Relaxed structures: AlNbO4

One point defect at a time was put into AlNbO4: Nb-on-Al antisite; Nb vacancy; H interstitial. The perfect cell has 24 atoms. Its lattice was held, and the atoms relaxed.

AlNbO4 (C2/c), relaxed in r2SCAN+D3(BJ):
{"group": "C2/c", "cell": {"a": 6.257, "b": 10.106, "c": 4.684, "beta": 130.56}, "sites": [["Al", "4e", 0, 0.0899, 0.25], ["Nb", "4e", 0, 0.3674, 0.75], ["O", "8f", 0.1719, 0.2046, 0.1576], ["O", "8f", 0.241, 0.4609, 0.2552]]}

A neutral Nb-on-Al antisite in AlNbO4 (C2/c), 24-atom cell, spin-polarized, relaxed in r2SCAN:
24
Lattice="3.5579 -5.0798 -0.1077 3.5579 5.0798 -0.1077 0.0508 0 6.2829" pbc="T T T"
O 1.159 0.409 0.557
O 4.45 2.848 0.649
O 4.457 -2.232 0.652
Nb 2.675 -1.162 0.705
Nb 2.675 3.616 0.705
O 4.19 0.409 0.852
O 6.707 -0.353 2.038
O 2.707 -2.926 2.223
Al 4.515 1.602 2.183
Nb 0.956 1.202 2.428
O 2.735 2.146 2.359
O 2.315 -0.435 2.508
O 4.795 0.437 3.518
O 4.451 -2.187 3.75
Nb 6.258 -1.238 3.738
Al 2.7 -1.623 3.846
O 4.507 2.893 3.835
O 0.605 0.437 4.174
O 3.085 -0.435 5.184
Nb 4.445 1.202 5.263
O 2.665 2.146 5.333
Al 4.443 -3.478 5.401
O 5.809 -0.353 5.438
O 2.693 -2.926 5.469

A neutral Nb-on-Al antisite in AlNbO4 (C2/c), 24-atom cell, spin-polarized, relaxed in PBEsol (doubtful):
24
Lattice="3.5721 -5.0352 -0.1065 3.5721 5.0352 -0.1065 0.0527 0 6.266" pbc="T T T"
O 1.204 0.391 0.548
O 4.476 2.823 0.61
O 4.467 -2.212 0.69
Nb 2.686 -1.149 0.703
Nb 2.686 3.589 0.703
O 4.168 0.391 0.858
O 6.794 -0.344 2.03
O 2.707 -2.886 2.198
Al 4.531 1.585 2.184
Nb 0.967 1.205 2.419
O 2.761 2.142 2.366
O 2.345 -0.43 2.496
O 4.839 0.418 3.509
O 4.468 -2.178 3.723
Nb 6.284 -1.226 3.73
Al 2.712 -1.629 3.836
O 4.529 2.857 3.843
O 0.585 0.418 4.164
O 3.079 -0.43 5.177
Nb 4.457 1.205 5.254
O 2.663 2.142 5.307
Al 4.465 -3.45 5.382
O 5.774 -0.344 5.43
O 2.717 -2.886 5.475

A neutral Nb-on-Al antisite in AlNbO4 (C2/c), 24-atom cell, spin-polarized, relaxed in r2SCAN+D3(BJ):
24
Lattice="3.5575 -5.0532 -0.1095 3.5575 5.0532 -0.1095 0.047 0 6.2566" pbc="T T T"
O 1.165 0.4 0.549
O 4.449 2.828 0.637
O 4.457 -2.225 0.654
Nb 2.674 -1.157 0.7
Nb 2.674 3.593 0.7
O 4.183 0.4 0.851
O 6.707 -0.344 2.02
O 2.702 -2.904 2.211
Al 4.515 1.596 2.172
Nb 0.957 1.197 2.417
O 2.738 2.136 2.35
O 2.309 -0.428 2.502
O 4.798 0.429 3.496
O 4.448 -2.177 3.729
Nb 6.255 -1.228 3.719
Al 2.697 -1.62 3.828
O 4.504 2.876 3.818
O 0.596 0.429 4.161
O 3.086 -0.428 5.155
Nb 4.438 1.197 5.24
O 2.657 2.136 5.306
Al 4.438 -3.458 5.375
O 2.692 -2.904 5.445
O 5.803 -0.344 5.417

A neutral Nb vacancy in AlNbO4 (C2/c), 24-atom cell, spin-polarized, relaxed in r2SCAN:
23
Lattice="3.5579 -5.0798 -0.1077 3.5579 5.0798 -0.1077 0.0508 0 6.2829" pbc="T T T"
O 4.554 -2.318 0.647
O 1.112 0.592 0.557
O 4.354 2.762 0.654
Al 2.675 3.453 0.705
O 4.237 0.592 0.852
O 6.593 -0.492 1.955
Nb 4.408 -3.831 2.208
Al 4.467 1.699 2.265
O 2.67 -3.001 2.428
O 2.69 2.141 2.433
O 2.203 -0.3 2.776
O 4.772 0.399 3.538
O 4.479 -2.15 3.717
Nb 6.258 -1.246 3.738
Al 2.7 -1.734 3.846
O 4.479 2.93 3.867
O 0.628 0.399 4.154
O 3.197 -0.3 4.916
Al 4.491 -3.381 5.32
O 2.731 -3.001 5.264
O 2.71 2.141 5.259
Nb 4.55 1.249 5.376
O 5.924 -0.492 5.522

A neutral Nb vacancy in AlNbO4 (C2/c), 24-atom cell, spin-polarized, relaxed in PBEsol:
23
Lattice="3.5721 -5.0352 -0.1065 3.5721 5.0352 -0.1065 0.0527 0 6.266" pbc="T T T"
O 1.078 0.463 0.537
O 4.356 2.755 0.625
O 4.587 -2.28 0.675
Al 2.686 3.448 0.703
O 4.293 0.463 0.87
O 6.606 -0.469 1.962
Nb 4.435 -3.813 2.139
Al 4.496 1.672 2.216
O 2.684 -2.956 2.4
O 2.717 2.097 2.416
O 2.188 -0.275 2.761
O 4.841 0.432 3.545
O 4.507 -2.099 3.702
Nb 6.284 -1.223 3.73
Al 2.712 -1.698 3.836
O 4.489 2.936 3.865
O 0.583 0.432 4.127
O 3.236 -0.275 4.911
O 2.74 -2.956 5.272
O 2.707 2.097 5.256
Al 4.5 -3.363 5.35
Nb 4.561 1.222 5.427
O 5.962 -0.469 5.498

A neutral Nb vacancy in AlNbO4 (C2/c), 24-atom cell, spin-polarized, relaxed in r2SCAN+D3(BJ):
23
Lattice="3.5575 -5.0532 -0.1095 3.5575 5.0532 -0.1095 0.047 0 6.2566" pbc="T T T"
O 1.122 0.577 0.546
O 4.544 -2.302 0.643
O 4.361 2.751 0.648
Al 2.674 3.422 0.7
O 4.226 0.577 0.854
O 6.593 -0.482 1.936
Nb 4.401 -3.813 2.189
Al 4.463 1.692 2.256
O 2.665 -2.984 2.412
O 2.689 2.137 2.412
O 2.203 -0.296 2.759
O 4.77 0.391 3.519
O 4.476 -2.14 3.699
Nb 6.255 -1.236 3.719
Al 2.697 -1.725 3.828
O 4.477 2.913 3.849
O 0.625 0.391 4.137
O 3.192 -0.296 4.898
O 2.73 -2.984 5.245
O 2.706 2.137 5.245
Al 4.489 -3.361 5.291
Nb 4.552 1.24 5.358
O 5.917 -0.482 5.502

A neutral H interstitial in AlNbO4 (C2/c), 24-atom cell, spin-polarized, relaxed in r2SCAN:
25
Lattice="3.5579 -5.0798 -0.1077 3.5579 5.0798 -0.1077 0.0508 0 6.2829" pbc="T T T"
O 1.268 0.492 0.535
O 4.406 2.911 0.634
O 4.538 -2.148 0.654
Nb 2.675 -1.174 0.725
Al 2.701 3.533 0.727
O 4.113 0.463 0.783
O 6.582 -0.408 1.984
Al 4.481 1.623 2.127
O 2.693 -2.878 2.223
Nb 0.987 1.227 2.328
O 2.748 2.173 2.378
O 2.281 -0.399 2.501
O 4.834 0.557 3.564
O 4.496 -2.066 3.711
Al 2.73 -1.671 3.724
Nb 6.301 -1.154 3.751
O 4.525 3.031 3.921
O 0.666 0.551 4.165
H 2.133 0.068 4.799
O 2.973 -0.393 5.043
Nb 4.544 1.286 5.327
O 2.727 2.157 5.27
Al 4.504 -3.325 5.422
O 2.745 -2.868 5.488
O 5.968 -0.419 5.511

A neutral H interstitial in AlNbO4 (C2/c), 24-atom cell, spin-polarized, relaxed in PBEsol:
25
Lattice="3.5721 -5.0352 -0.1065 3.5721 5.0352 -0.1065 0.0527 0 6.266" pbc="T T T"
O 1.31 0.496 0.537
O 4.475 2.925 0.589
O 4.516 -2.09 0.699
Nb 2.694 -1.143 0.738
Al 2.721 3.482 0.709
O 4.081 0.469 0.807
O 6.685 -0.391 1.965
O 2.702 -2.859 2.188
Al 4.488 1.623 2.174
Nb 0.957 1.219 2.322
O 2.741 2.181 2.329
O 2.34 -0.416 2.49
O 4.912 0.49 3.548
O 4.509 -2.094 3.705
Nb 6.308 -1.142 3.736
Al 2.738 -1.697 3.751
O 4.535 2.926 3.844
O 0.708 0.496 4.177
H 2.065 0.066 4.748
O 2.95 -0.374 5.043
Nb 4.576 1.264 5.325
O 2.74 2.206 5.325
Al 4.532 -3.28 5.401
O 2.774 -2.814 5.451
O 5.941 -0.381 5.511

A neutral H interstitial in AlNbO4 (C2/c), 24-atom cell, spin-polarized, relaxed in r2SCAN+D3(BJ):
25
Lattice="3.5575 -5.0532 -0.1095 3.5575 5.0532 -0.1095 0.047 0 6.2566" pbc="T T T"
O 1.273 0.488 0.526
O 4.411 2.897 0.622
O 4.532 -2.135 0.653
Nb 2.676 -1.165 0.722
Al 2.701 3.5 0.721
O 4.108 0.46 0.788
O 6.588 -0.401 1.963
Al 4.477 1.623 2.128
O 2.689 -2.864 2.21
Nb 0.978 1.22 2.314
O 2.744 2.171 2.358
O 2.279 -0.393 2.495
O 4.838 0.541 3.543
O 4.492 -2.062 3.696
Al 2.727 -1.668 3.711
Nb 6.296 -1.144 3.73
O 4.521 3.003 3.889
O 0.66 0.538 4.153
H 2.129 0.073 4.773
O 2.972 -0.384 5.018
Nb 4.546 1.275 5.309
O 2.723 2.155 5.255
Al 4.501 -3.302 5.391
O 2.744 -2.849 5.458
O 5.958 -0.411 5.493
